Relaxed structures: Ru2GeSi

Films of Ru2GeSi with (100) faces were cut to different thicknesses. Each has the bulk's composition, and bare surfaces. The in-plane lattice was held at the bulk's, and all atoms relaxed.

The (100) surface of Ru2GeSi (P21), 4.8 Å film, relaxed in PBE (Quantum ESPRESSO):
8
Lattice="4.8147 0 0 0 4.8233 0 0 0 16.5478" pbc="T T F"
Ge 3.899 4.656 6.585
Ru 3.3 2.236 6.798
Si 0.886 1.98 7.507
Ru 1.545 4.391 7.568
Ru 3.952 0.609 8.98
Si 3.293 3.021 9.041
Ru 0.892 2.764 9.75
Ge 1.492 0.344 9.963

The (100) surface of Ru2GeSi (P21), 9.6 Å film, relaxed in PBE (Quantum ESPRESSO):
16
Lattice="4.8147 0 0 0 4.8233 0 0 0 21.3537" pbc="T T F"
Ge 3.973 4.462 6.599
Ru 3.182 2.065 6.8
Si 0.804 2.038 7.477
Ru 1.682 4.334 7.672
Ru 4.175 0.643 8.943
Si 3.21 2.958 9.019
Ge 1.636 0.548 9.902
Ru 0.597 3.07 10.059
Ru 3.004 2.019 11.295
Ge 4.043 4.541 11.451
Si 0.803 2.132 12.335
Ru 1.767 4.446 12.41
Ru 4.09 0.755 13.682
Si 3.212 3.051 13.877
Ru 0.774 3.024 14.553
Ge 1.565 0.627 14.755

The (100) surface of Ru2GeSi (P21), 14.4 Å film, relaxed in PBE (Quantum ESPRESSO):
24
Lattice="4.8147 0 0 0 4.8233 0 0 0 26.1595" pbc="T T F"
Ge 3.979 4.462 6.614
Ru 3.182 2.062 6.802
Si 0.804 2.038 7.473
Ru 1.681 4.336 7.673
Ru 4.179 0.65 8.96
Si 3.216 2.957 9.018
Ge 1.641 0.543 9.901
Ru 0.606 3.082 10.064
Ru 3.003 2 11.312
Ge 4.033 4.532 11.458
Si 0.783 2.172 12.308
Ru 1.78 4.383 12.481
Ru 4.187 0.795 13.679
Si 3.19 3.006 13.852
Ge 1.626 0.646 14.702
Ru 0.596 3.177 14.847
Ru 3.014 2.096 16.096
Ge 4.048 4.634 16.258
Si 0.808 2.221 17.141
Ru 1.772 4.528 17.199
Ru 4.088 0.841 18.487
Si 3.212 3.14 18.687
Ru 0.775 3.115 19.357
Ge 1.571 0.715 19.545
